Ir10NiPd (I4/mmm)

This crystal was derived from Ir5Pt (P4/mmm) by replacing Pt by Ni, then replacing 50% of the Ni by Pd in an ordered pattern.

How was it computed?
VASP relaxed the cell in r2SCAN, with PBE PAW potentials (Ni, Pd, Ir), a 450 eV cutoff, Gaussian smearing of 0.1 eV. A copy was also relaxed with the machine-learned potential PET-OMat-S.

Computing times, on virtual CPUs of a shared Intel Xeon server
Method | k-points | One run
r2SCAN (VASP) | 8×8×8 | 3.2 min on 12 CPUs
PET-OMat-S | n/a | under 1 s on 1 CPU
One run is the wall time to compute the 12-atom cell from scratch, at fixed geometry with those k-points, plus any analysis of its bands, orbitals and charges, which differs between methods.

The properties listed below are for a state with no moment on Ni. The density of states is a broadened average over interpolated bands, and can be 20% or more from the value at the Fermi level itself. The k-mesh alone can make changes of about 3% in the density of states, so its trend here is hardly resolved.

Where are the atoms?
{"space_group": "I4/mmm (No. 139)", "abc_angstrom": [3.844, 3.844, 22.86], "angles": [90, 90, 90], "sites": [["Ir", "4d", 0, 0.5, 0.25], ["Ir", "8g", 0, 0.5, 0.0827], ["Ir", "4e", 0, 0, 0.3351], ["Ir", "4e", 0, 0, 0.165], ["Pd", "2b", 0, 0, 0.5], ["Ni", "2a", 0, 0, 0]]}

What is known of its stability?
At 0 K, PET-OMat-S finds no imaginary vibration in a supercell of 48 atoms. In r2SCAN it is unstable against its elements.

What does the calculation predict?
Property | r2SCAN | PET-OMat-S
Formation energy (eV/atom) | 0.051 | 0.038
Volume per atom (Å³) | 14.08 | 14.31
Bulk modulus (GPa) | n/a | 296
Density of states within 0.4 eV of E_F (states/eV per atom) | 1.06 | n/a

It has no band gap in r2SCAN, and the states at the Fermi level are mainly Ir d.